Relaxed structures from a DFT study of Li on In's site in InAs (F-43m)

They can include metastable forms and reference structures, such as a clean host or a free molecule. Learned potentials proposed many of the starting structures, and made any amorphous part.

A periodic cell (As27In26Li, charge -2), relaxed in r2SCAN+rVV10:
54
Lattice="9.1235 0 -9.1235 0 9.1235 -9.1235 9.1235 9.1235 0" pbc="T T T"
In 12.098 12.105 -18.199
In 15.235 15.246 -18.166
As 10.487 10.52 -16.89
As 16.781 16.811 -16.775
As 13.664 13.657 -16.747
In 12.092 9.211 -15.282
In 9.173 12.103 -15.279
In 15.188 12.17 -15.188
In 12.166 15.185 -15.203
In 18.173 15.245 -15.229
In 15.228 18.201 -15.228
As 10.64 7.612 -13.714
As 13.681 10.607 -13.689
As 7.592 10.656 -13.701
As 10.621 13.656 -13.708
As 16.742 13.662 -13.667
As 13.683 16.718 -13.687
In 12.168 6.125 -12.16
In 9.121 9.132 -12.185
In 6.099 12.191 -12.153
In 12.18 12.171 -12.184
In 15.202 15.189 -12.165
In 15.275 9.217 -12.09
In 18.201 12.116 -12.098
In 9.207 15.246 -12.133
In 12.146 18.201 -12.136
As 10.657 4.562 -10.655
As 4.553 10.658 -10.655
As 7.603 7.603 -10.644
As 13.715 7.615 -10.635
As 10.643 10.648 -10.646
As 7.61 13.726 -10.637
As 13.699 13.662 -10.628
As 10.598 16.812 -10.584
As 16.871 10.545 -10.494
In 15.265 12.116 -9.168
In 12.142 15.246 -9.192
In 9.125 6.066 -9.121
In 6.067 9.133 -9.124
In 12.183 9.134 -9.119
In 9.126 12.191 -9.121
Li 9.107 18.104 -9.139
As 7.59 4.561 -7.591
As 4.539 7.611 -7.606
As 10.644 7.605 -7.601
As 7.604 10.649 -7.6
As 13.695 10.658 -7.59
As 10.642 13.723 -7.603
In 3.032 3.065 -6.085
In 6.09 6.125 -6.076
In 9.128 9.133 -6.058
As 4.564 4.583 -4.559
As 7.612 7.615 -4.524
As 10.655 10.655 -4.542

A periodic cell (As64In63Li, charge -2), relaxed in r2SCAN+rVV10:
128
Lattice="-12.1647 0 12.1647 0 12.1647 12.1647 -12.1647 12.1647 0" pbc="T T T"
As -10.65 10.645 4.529
As -13.691 13.684 4.532
As -4.562 4.566 4.562
As -7.605 7.61 4.559
In -12.17 12.164 6.049
In -6.082 6.092 6.083
In -9.139 9.143 6.063
In -15.195 15.196 6.067
As -7.602 4.566 7.603
As -10.639 7.605 7.599
As -4.558 7.61 7.606
As -13.686 10.644 7.594
As -7.604 10.64 7.603
As -16.728 13.691 7.6
As -10.65 13.68 7.594
As -13.692 16.729 7.603
In -9.134 6.074 9.134
In -12.17 9.12 9.119
In -6.065 9.143 9.139
In -15.211 12.161 9.118
In -9.121 12.17 9.12
In -18.26 15.197 9.134
In -12.161 15.21 9.118
In -15.19 18.269 9.138
As -10.641 4.538 10.641
As -13.683 7.594 10.646
As -7.6 7.604 10.639
As -16.733 10.644 10.643
As -10.643 10.642 10.643
As -4.532 10.645 10.65
As -19.794 13.684 10.638
As -13.687 13.686 10.642
As -7.596 13.68 10.65
As -16.725 16.729 10.637
As -10.647 16.732 10.647
As -13.682 19.8 10.647
In -12.165 6.05 12.164
In -15.209 9.119 12.16
In -9.12 9.12 12.169
In -18.277 12.164 12.16
In -12.165 12.165 12.165
In -6.052 12.164 12.17
In -21.345 15.148 12.222
In -15.21 15.21 12.168
In -9.119 15.21 12.162
In -18.255 18.238 12.168
In -6.076 18.239 12.161
In -12.164 18.277 12.165
In -15.166 21.328 12.236
Li -12.168 24.264 12.163
As -22.914 13.583 13.577
As -13.609 22.887 13.607
As -13.688 4.537 13.687
As -16.729 7.604 13.689
As -10.647 7.594 13.682
As -19.797 10.644 13.679
As -13.686 10.642 13.686
As -7.596 10.645 13.685
As -16.733 13.68 13.679
As -10.642 13.686 13.688
As -4.535 13.685 13.691
As -19.777 16.711 13.671
As -13.682 16.732 13.682
As -7.604 16.73 13.693
As -16.73 19.758 13.678
As -10.646 19.8 13.683
In -21.347 12.229 15.145
In -24.271 15.147 15.146
In -15.195 6.074 15.195
In -18.264 9.142 15.19
In -12.16 9.12 15.21
In -15.208 12.17 15.21
In -9.119 12.162 15.212
In -18.261 15.201 15.206
In -12.167 15.21 15.211
In -6.069 15.198 15.196
In -21.29 18.227 15.203
In -15.212 18.248 15.211
In -9.138 18.269 15.192
In -18.241 21.278 15.209
In -12.237 21.328 15.164
In -15.167 24.261 15.165
As -13.69 7.605 16.729
As -16.726 10.64 16.726
As -10.644 10.645 16.735
As -19.775 13.667 16.718
As -13.678 13.68 16.735
As -7.601 13.691 16.729
As -22.823 16.711 16.715
As -16.726 16.713 16.726
As -10.636 16.729 16.726
As -19.772 19.756 16.722
As -13.679 19.758 16.729
As -16.728 22.81 16.727
In -18.247 12.168 18.247
In -21.289 15.201 18.232
In -24.326 18.238 18.239
In -18.248 18.237 18.246
In -15.21 21.278 18.24
In -18.247 24.323 18.247
In -15.19 9.143 18.265
In -12.159 12.164 18.28
In -15.206 15.201 18.261
In -9.134 15.197 18.262
In -12.169 18.239 18.254
In -21.285 21.278 18.254
As -13.679 10.645 19.8
As -16.719 13.668 19.775
As -10.637 13.685 19.796
As -19.768 16.713 19.766
As -13.672 16.712 19.777
As -22.816 19.758 19.764
As -16.724 19.757 19.77
As -19.767 22.81 19.767
In -15.147 12.23 21.348
In -12.223 15.149 21.346
In -18.234 15.201 21.287
In -21.283 18.248 21.282
In -15.205 18.228 21.289
In -24.257 21.329 21.33
In -18.253 21.278 21.284
In -21.328 24.261 21.329
As -16.718 16.712 22.822
As -19.765 19.759 22.815
As -13.58 13.585 22.914
As -22.885 22.889 22.887
In -15.15 15.149 24.27
In -21.329 21.329 24.258

A periodic cell (As27In26Li, charge -2), relaxed in HSE06:
54
Lattice="9.1235 0 -9.1235 0 9.1235 -9.1235 9.1235 9.1235 0" pbc="T T T"
In 12.098 12.105 -18.199
In 15.235 15.246 -18.166
As 10.487 10.52 -16.89
As 16.781 16.811 -16.775
As 13.664 13.657 -16.747
In 12.092 9.211 -15.282
In 9.173 12.103 -15.279
In 15.188 12.17 -15.188
In 12.166 15.185 -15.203
In 18.173 15.245 -15.229
In 15.228 18.201 -15.228
As 10.64 7.612 -13.714
As 13.681 10.607 -13.689
As 7.592 10.656 -13.701
As 10.621 13.656 -13.708
As 16.742 13.662 -13.667
As 13.683 16.718 -13.687
In 12.168 6.125 -12.16
In 9.121 9.132 -12.185
In 6.099 12.191 -12.153
In 12.18 12.171 -12.184
In 15.202 15.189 -12.165
In 15.275 9.217 -12.09
In 18.201 12.116 -12.098
In 9.207 15.246 -12.133
In 12.146 18.201 -12.136
As 10.657 4.562 -10.655
As 4.553 10.658 -10.655
As 7.603 7.603 -10.644
As 13.715 7.615 -10.635
As 10.643 10.648 -10.646
As 7.61 13.726 -10.637
As 13.699 13.662 -10.628
As 10.598 16.812 -10.584
As 16.871 10.545 -10.494
In 15.265 12.116 -9.168
In 12.142 15.246 -9.192
In 9.125 6.066 -9.121
In 6.067 9.133 -9.124
In 12.183 9.134 -9.119
In 9.126 12.191 -9.121
Li 9.107 18.104 -9.139
As 7.59 4.561 -7.591
As 4.539 7.611 -7.606
As 10.644 7.605 -7.601
As 7.604 10.649 -7.6
As 13.695 10.658 -7.59
As 10.642 13.723 -7.603
In 3.032 3.065 -6.085
In 6.09 6.125 -6.076
In 9.128 9.133 -6.058
As 4.564 4.583 -4.559
As 7.612 7.615 -4.524
As 10.655 10.655 -4.542

A periodic cell (As27In26Li, charge -1, net moment 1 μB), relaxed in HSE06:
54
Lattice="9.1235 0 -9.1235 0 9.1235 -9.1235 9.1235 9.1235 0" pbc="T T T"
In 12.095 12.116 -18.195
In 15.229 15.247 -18.169
As 10.487 10.508 -16.887
As 16.772 16.794 -16.755
As 13.664 13.655 -16.735
In 12.095 9.211 -15.276
In 9.176 12.114 -15.278
In 15.191 12.172 -15.184
In 12.166 15.197 -15.201
In 18.188 15.247 -15.216
In 15.228 18.232 -15.219
As 10.642 7.614 -13.7
As 13.683 10.606 -13.686
As 7.598 10.661 -13.69
As 10.632 13.654 -13.706
As 16.738 13.661 -13.663
As 13.687 16.718 -13.682
In 6.086 6.079 -12.159
In 12.172 6.136 -12.152
In 9.124 9.141 -12.175
In 12.184 12.172 -12.18
In 3.03 9.108 -12.135
In 15.277 9.221 -12.09
In 18.204 12.13 -12.092
In 9.204 15.248 -12.137
As 10.658 4.565 -10.648
As 7.606 7.607 -10.64
As 13.716 7.62 -10.627
As 4.56 10.662 -10.647
As 10.648 10.65 -10.639
As 7.617 13.725 -10.629
As 13.705 13.66 -10.631
As 10.619 16.793 -10.591
As 16.872 10.541 -10.492
In 15.273 12.13 -9.162
In 12.156 15.245 -9.176
In 9.128 6.079 -9.118
In 6.074 9.141 -9.119
In 12.184 9.142 -9.112
In 9.131 12.193 -9.115
Li 9.101 18.102 -9.147
As 7.597 4.565 -7.588
As 4.55 7.614 -7.602
As 10.647 7.609 -7.596
As 7.609 10.651 -7.595
As 13.698 10.663 -7.587
As 10.646 13.719 -7.598
In 3.042 3.081 -6.076
In 6.097 6.135 -6.071
In 9.134 9.142 -6.056
As 4.569 4.591 -4.552
As 7.619 7.619 -4.526
As 10.658 10.662 -4.541
In 6.1 3.085 -3.025

A periodic cell (As27In26Li, charge -2), relaxed in DD-RSH-CAM:
54
Lattice="9.1235 0 -9.1235 0 9.1235 -9.1235 9.1235 9.1235 0" pbc="T T T"
In 12.098 12.105 -18.199
In 15.235 15.246 -18.166
As 10.487 10.52 -16.89
As 16.781 16.811 -16.775
As 13.664 13.657 -16.747
In 12.092 9.211 -15.282
In 9.173 12.103 -15.279
In 15.188 12.17 -15.188
In 12.166 15.185 -15.203
In 18.173 15.245 -15.229
In 15.228 18.201 -15.228
As 10.64 7.612 -13.714
As 13.681 10.607 -13.689
As 7.592 10.656 -13.701
As 10.621 13.656 -13.708
As 16.742 13.662 -13.667
As 13.683 16.718 -13.687
In 12.168 6.125 -12.16
In 9.121 9.132 -12.185
In 6.099 12.191 -12.153
In 12.18 12.171 -12.184
In 15.202 15.189 -12.165
In 15.275 9.217 -12.09
In 18.201 12.116 -12.098
In 9.207 15.246 -12.133
In 12.146 18.201 -12.136
As 10.657 4.562 -10.655
As 4.553 10.658 -10.655
As 7.603 7.603 -10.644
As 13.715 7.615 -10.635
As 10.643 10.648 -10.646
As 7.61 13.726 -10.637
As 13.699 13.662 -10.628
As 10.598 16.812 -10.584
As 16.871 10.545 -10.494
In 15.265 12.116 -9.168
In 12.142 15.246 -9.192
In 9.125 6.066 -9.121
In 6.067 9.133 -9.124
In 12.183 9.134 -9.119
In 9.126 12.191 -9.121
Li 9.107 18.104 -9.139
As 7.59 4.561 -7.591
As 4.539 7.611 -7.606
As 10.644 7.605 -7.601
As 7.604 10.649 -7.6
As 13.695 10.658 -7.59
As 10.642 13.723 -7.603
In 3.032 3.065 -6.085
In 6.09 6.125 -6.076
In 9.128 9.133 -6.058
As 4.564 4.583 -4.559
As 7.612 7.615 -4.524
As 10.655 10.655 -4.542

A periodic cell (As27In26Li, charge -1, net moment 1 μB), relaxed in DD-RSH-CAM:
54
Lattice="9.1235 0 -9.1235 0 9.1235 -9.1235 9.1235 9.1235 0" pbc="T T T"
In 12.091 12.113 -18.194
In 15.23 15.247 -18.168
As 10.477 10.5 -16.897
As 16.774 16.798 -16.756
As 13.664 13.654 -16.737
In 12.09 9.214 -15.28
In 9.177 12.11 -15.282
In 15.189 12.171 -15.183
In 12.166 15.196 -15.201
In 18.188 15.247 -15.216
In 15.228 18.234 -15.218
As 10.644 7.616 -13.703
As 13.683 10.602 -13.687
As 7.598 10.663 -13.69
As 10.63 13.653 -13.707
As 16.74 13.661 -13.663
As 13.686 16.72 -13.682
In 6.086 6.078 -12.159
In 12.173 6.138 -12.152
In 9.125 9.141 -12.176
In 12.185 12.171 -12.181
In 3.031 9.11 -12.135
In 15.281 9.225 -12.086
In 18.203 12.128 -12.09
In 9.205 15.249 -12.137
As 10.66 4.565 -10.649
As 7.607 7.607 -10.64
As 13.719 7.621 -10.628
As 4.56 10.664 -10.646
As 10.649 10.651 -10.64
As 7.617 13.727 -10.629
As 13.706 13.659 -10.63
As 10.618 16.797 -10.589
As 16.881 10.536 -10.483
In 15.275 12.128 -9.162
In 12.156 15.245 -9.176
In 9.128 6.077 -9.118
In 6.073 9.141 -9.119
In 12.184 9.141 -9.113
In 9.131 12.194 -9.116
Li 9.099 18.093 -9.148
As 7.597 4.565 -7.586
As 4.547 7.615 -7.6
As 10.647 7.609 -7.596
As 7.609 10.651 -7.594
As 13.698 10.665 -7.588
As 10.646 13.721 -7.598
In 3.041 3.082 -6.076
In 6.097 6.136 -6.07
In 9.134 9.142 -6.056
As 4.569 4.592 -4.552
As 7.618 7.62 -4.522
As 10.658 10.664 -4.541
In 6.101 3.086 -3.025
